Magnetic moments of Zn2CrFe3O8 (R-3m)

The starting structure is Materials Project mp-1215777.

Method
VASP relaxed the atoms and the lattice in PBE+U, with PBE PAW potentials (O, Cr_pv, Fe_pv, Zn), a 520 eV cutoff, Gaussian smearing of 0.05 eV, U = 3.7 eV on Cr d, U = 5.3 eV on Fe d and 5×5×5 k-points along the computed cell's own vectors. r2SCAN was run once at that geometry, with no U, from the same starting spins. Its potential for Cr has the 3p shell in the core. The spins are collinear and spin–orbit coupling is left out, so no moment has an orbital part. An atom's moment is the part within a sphere round it, so the atoms' moments needn't add up to the cell's. In a test, such moments on V to Ni lay typically 0.2 to 0.4 μB from measured ordered moments. In a test, a search of spin orders like the one below ended with antiparallel spins for three in four known antiferromagnets, and with parallel ones for seven in eight ferromagnets.

Computing times, on virtual CPUs of a shared server
Method | k-points | Work | Runs | Total CPU time
PBE+U (VASP) | 5×5×5 | 1 cell of 14 atoms, relaxed | 7 | 2.1 h
r2SCAN (VASP) | 5×5×5 | 1 cell of 14 atoms, fixed geometry | 1 | 33 min
A total includes any relaxation, mostly from another method's geometry, and further runs for band edges, spin states, other properties or references, whose cells and meshes can differ.

The PBE+U formation energy is against the pure elements, each relaxed by the same method but with no U on Cr or Fe. It includes the fitted corrections of Wang et al. (2021) that the Materials Project uses: −0.687 eV for each O, −1.999 eV for each Cr and −2.256 eV for each Fe. In a test on known compounds, such values lay typically 0.05 eV per atom from measured enthalpies, and over 0.18 in one case of ten. It doesn't show whether the crystal is stable against other compounds.

Results
Property | Method and value
Net spin moment of the 14-atom cell | PBE+U gives 2.00 μB, r2SCAN gives 2.00 μB
Formation energy | PBE+U gives −1.881 eV/atom
Volume | PBE+U gives 11.05 Å³ per atom

In PBE+U the state given has antiparallel spins that don't cancel, and a gap at the computed k-points. Its spins started with sizes of 4 μB on Cr and 5 μB on Fe. The crystal was first relaxed from a start with parallel spins, and two other patterns of signs were then tried at that geometry. The lower lay 19 meV per atom of Cr or Fe below the first state, so it was relaxed in its turn and is the one given. The first had parallel spins, with a net moment of 18.00 μB for this cell. An order that wasn't tried may lie lower. The relaxation kept the symmetry of the atoms and their starting spins. Any distortions of under 0.02 Å were then averaged out.

Structure
The crystal is trigonal (R-3m). Its 14-atom cell in POSCAR format:
Zn2CrFe3O8
1.0
3.0138 1.74 4.9153
-3.0138 1.74 4.9153
0 -3.48 4.9153
O Cr Fe Zn
8 1 3 2
Direct
0.7609 0.7609 0.7609
0.2175 0.7618 0.7618
0.7618 0.2175 0.7618
0.7618 0.7618 0.2175
0.2391 0.2391 0.2391
0.7825 0.2382 0.2382
0.2382 0.7825 0.2382
0.2382 0.2382 0.7825
0 0 0
0.5 0 0
0 0.5 0
0 0 0.5
0.3744 0.3744 0.3744
0.6256 0.6256 0.6256

Spin moments in μB, in the same order of atoms:
PBE+U: 0.09 0.18 0.01 0.01 0.09 0.18 0.01 0.01 −2.94 −4.30 4.29 4.29 0.01 0.01
r2SCAN: 0.11 0.21 0.00 0.00 0.11 0.21 0.00 0.00 −2.86 −4.12 4.12 4.12 0.01 0.01